Relaxed structures: GaAlPAs

In GaAlPAs, one Ga atom in 8 (next to 3 As and 1 P) was replaced by Si or In. All runs used one cell of 32 atoms, in which the atoms and the lattice relaxed.

Si substituting for Ga (next to 3 As and 1 P) in GaAlPAs (P3m1), 1 in 8, spin-polarized, relaxed in r2SCAN (VASP):
{"group": "P3m1", "cell": {"a": 7.871, "c": 12.831}, "sites": [["Al", "1a", 0, 0, 0.9914], ["Al", "1c", "2/3", "1/3", 0.7518], ["Al", "3d", 0.0007, 0.5004, 0.9913], ["Al", "3d", 0.1672, 0.3344, 0.7471], ["As", "1a", 0, 0, 0.1831], ["As", "1c", "2/3", "1/3", 0.4387], ["As", "3d", 0.0016, 0.5008, 0.1841], ["As", "3d", 0.1645, 0.329, 0.4439], ["Ga", "1c", "2/3", "1/3", 0.248], ["Ga", "3d", 0.1657, 0.3313, 0.251], ["Ga", "3d", 0.5026, 0.0051, 0.5089], ["P", "1a", 0, 0, 0.6838], ["P", "1c", "2/3", "1/3", 0.9362], ["P", "3d", 0.1661, 0.3321, 0.9326], ["P", "3d", 0.5009, 0.0019, 0.6924], ["Si", "1a", 0, 0, 0.5054]]}

Si substituting for Ga (next to 3 As and 1 P) in GaAlPAs (P3m1), 1 in 8, spin-polarized, relaxed in PBEsol (VASP):
{"group": "P3m1", "cell": {"a": 7.87, "c": 12.801}, "sites": [["Al", "1a", 0, 0, 0.991], ["Al", "1c", "2/3", "1/3", 0.752], ["Al", "3d", 0.001, 0.5005, 0.9907], ["Al", "3d", 0.167, 0.334, 0.7467], ["As", "1a", 0, 0, 0.1833], ["As", "1c", "2/3", "1/3", 0.4386], ["As", "3d", 0.0018, 0.5009, 0.1841], ["As", "3d", 0.165, 0.3299, 0.4441], ["Ga", "1c", "2/3", "1/3", 0.2477], ["Ga", "3d", 0.1657, 0.3314, 0.2508], ["Ga", "3d", 0.5029, 0.0059, 0.5095], ["P", "1a", 0, 0, 0.6839], ["P", "1c", "2/3", "1/3", 0.9367], ["P", "3d", 0.166, 0.332, 0.9325], ["P", "3d", 0.501, 0.002, 0.6928], ["Si", "1a", 0, 0, 0.5052]]}

In substituting for Ga (next to 3 As and 1 P) in GaAlPAs (P3m1), 1 in 8, relaxed in r2SCAN (VASP):
{"group": "P3m1", "cell": {"a": 7.894, "c": 12.982}, "sites": [["Al", "1a", 0, 0, 0.9926], ["Al", "1c", "2/3", "1/3", 0.7488], ["Al", "3d", 0.1678, 0.3356, 0.7521], ["Al", "3d", 0.5005, 0.001, 0.9926], ["As", "1a", 0, 0, 0.1835], ["As", "1c", "2/3", "1/3", 0.4413], ["As", "3d", 0.1736, 0.3473, 0.436], ["As", "3d", 0.5011, 0.0022, 0.1822], ["Ga", "1c", "2/3", "1/3", 0.2515], ["Ga", "3d", 0.001, 0.5005, 0.507], ["Ga", "3d", 0.1677, 0.3355, 0.2475], ["In", "1a", 0, 0, 0.5082], ["P", "1a", 0, 0, 0.7024], ["P", "1c", "2/3", "1/3", 0.9327], ["P", "3d", 0.0006, 0.5003, 0.6907], ["P", "3d", 0.1673, 0.3346, 0.9356]]}

In substituting for Ga (next to 3 As and 1 P) in GaAlPAs (P3m1), 1 in 8, relaxed in PBEsol (VASP):
{"group": "P3m1", "cell": {"a": 7.891, "c": 12.956}, "sites": [["Al", "1a", 0, 0, 0.9921], ["Al", "1c", "2/3", "1/3", 0.7485], ["Al", "3d", 0.168, 0.3359, 0.7518], ["Al", "3d", 0.5006, 0.0012, 0.9923], ["As", "1a", 0, 0, 0.1835], ["As", "1c", "2/3", "1/3", 0.4415], ["As", "3d", 0.1736, 0.3472, 0.4362], ["As", "3d", 0.5011, 0.0022, 0.1825], ["Ga", "1c", "2/3", "1/3", 0.2516], ["Ga", "3d", 0.0008, 0.5004, 0.5071], ["Ga", "3d", 0.1677, 0.3353, 0.2475], ["In", "1a", 0, 0, 0.5086], ["P", "1a", 0, 0, 0.7026], ["P", "1c", "2/3", "1/3", 0.9326], ["P", "3d", 0.0006, 0.5003, 0.6906], ["P", "3d", 0.1674, 0.3347, 0.9356]]}
